Trigonal NbRu2Cu3Al2 from first principles

This crystal was derived from NbIr2Cu3Al2 (P3m1; itself made from IrAl3 by substitution) by replacing Ir by Ru.

How was it computed?
The geometry is from r2SCAN (VASP, 500 eV cutoff) under symmetry constraints. Values from PBEsol (GPAW) follow a separate relaxation.

Computing times, on virtual CPUs of a shared Intel Xeon server
Method | k-points | One run
r2SCAN (VASP) | 11×11×5 | not given
r2SCAN (GPAW) | 11×11×5 | 3.3 min on 8 CPUs
PBEsol (GPAW) | 11×11×5 | 1.7 min on 6 CPUs
TM (VASP) | 11×11×5 | not given
One run is the wall time to compute the 8-atom cell from scratch, at fixed geometry with those k-points, plus any analysis of its bands, orbitals and charges, which differs between methods.

An atom moved by 0.9 Å as the cell relaxed, so its bonds may not be those that it was built with. The density of states is a broadened average over interpolated bands, and can be 20% or more from the value at the Fermi level itself.

What does the calculation predict?
Formation energy (eV/atom): r2SCAN gives −0.132, PBEsol gives −0.070
Volume per atom (Å³): r2SCAN gives 14.17, PBEsol gives 14.04
Density of states at E_F (states/eV per atom): r2SCAN gives 0.38, PBEsol gives 0.42

It has no band gap in r2SCAN. The machine-learned potential SevenNet-0 has no result, as it relaxes the crystal to another structure.

Where are the atoms?
{"space_group": "P3m1 (No. 156)", "abc_angstrom": [4.092, 4.092, 7.821], "angles": [90, 90, 120], "sites": [["Al", "1c", 0.6667, 0.3333, 0.7865], ["Al", "1b", 0.3333, 0.6667, 0.3772], ["Cu", "1c", 0.6667, 0.3333, 0.4608], ["Cu", "1a", 0, 0, 0.5503], ["Cu", "1a", 0, 0, 0.8735], ["Nb", "1b", 0.3333, 0.6667, 0.0427], ["Ru", "1a", 0, 0, 0.2106], ["Ru", "1b", 0.3333, 0.6667, 0.6985]]}